Monoclinic Hg8S2Se3Te3 from first principles

This crystal was derived from Cd8S2Se3Te3 (Pm; itself made from CdSe by substitution) by replacing Cd by Hg.

How was it computed?
The geometry is from PBE (VASP, 450 eV cutoff) under symmetry constraints. Values from the machine-learned potential PET-MAD-S 1.6 follow a separate relaxation.

Computing times, on virtual CPUs of a shared server
Method | k-points | One run
PBE (VASP) | 3×6×2 | 3 min on 4 CPUs
PET-MAD-S 1.6 | n/a | under 1 s on 1 CPU
One run is the wall time to compute the 16-atom cell from scratch, at fixed geometry with those k-points, plus any analysis of its bands, orbitals and charges, which differs between methods.

The formation energy's elemental references include the S8 molecule.

Where are the atoms?
The crystal is monoclinic, Pm (No. 6), with a = 7.789 Å, b = 4.483 Å, c = 14.694 Å, β = 90.0°. Its sites are S 1a (0.337, 0, 0.6834), 1a (0.664, 0, 0.9288); Se 1b (0.164, 1/2, 0.4464), 1a (0.668, 0, 0.4475), 1b (0.832, 1/2, 0.6923); Hg 1b (0.162, 1/2, 0.2612), 1a (0.334, 0, 0.5042), 1b (0.182, 1/2, 0.7360), 1a (0.354, 0, 0.9951), 1a (0.670, 0, 0.2649), 1b (0.832, 1/2, 0.5085), 1a (0.655, 0, 0.7468), 1b (0.813, 1/2, 0.9860); Te 1a (0.337, 0, 0.1897), 1b (0.166, 1/2, 0.9291), 1b (0.829, 1/2, 0.1835).

What is known of its stability?
At 0 K, PET-MAD-S 1.6 finds a vibration that is very soft or unstable.

What does the calculation predict?
Method | Formation energy (eV/atom) | Volume per atom (Å³)
PBE | −0.142 | 32.06
PET-MAD-S 1.6 | −0.210 | 30.90

It has no band gap in PBE. In GPAW, PBE gives a formation energy of −0.190 eV/atom.